Relaxed structures: HfSe2

Shear strain was applied to HfSe2 between [11-20] and [0001]. The strain is the decrease of the right angle between them, in hundredths of a radian. Only the atoms relaxed in the strained cells.

HfSe2 (P-3m1), +1.2% shear strain between [11-20] and [0001], relaxed in PBE+D3(BJ) (GPAW):
{"group": "P-1", "cell": {"a": 3.716, "b": 3.716, "c": 6.067, "alpha": 90.34, "beta": 90.34, "gamma": 120.0}, "sites": [["Hf", "1a", 0, 0, 0], ["Se", "2i", 0.3381, 0.6714, 0.2617]]}

HfSe2 (P-3m1), +2.4% shear strain between [11-20] and [0001], relaxed in PBE+D3(BJ) (GPAW):
{"group": "P-1", "cell": {"a": 3.716, "b": 3.716, "c": 6.067, "alpha": 90.69, "beta": 90.69, "gamma": 120.0}, "sites": [["Hf", "1a", 0, 0, 0], ["Se", "2i", 0.3429, 0.6762, 0.2617]]}

HfSe2 (P-3m1), +3.6% shear strain between [11-20] and [0001], relaxed in PBE+D3(BJ) (GPAW):
{"group": "P-1", "cell": {"a": 3.716, "b": 3.716, "c": 6.067, "alpha": 91.03, "beta": 91.03, "gamma": 119.99}, "sites": [["Hf", "1a", 0, 0, 0], ["Se", "2i", 0.3478, 0.6809, 0.2617]]}
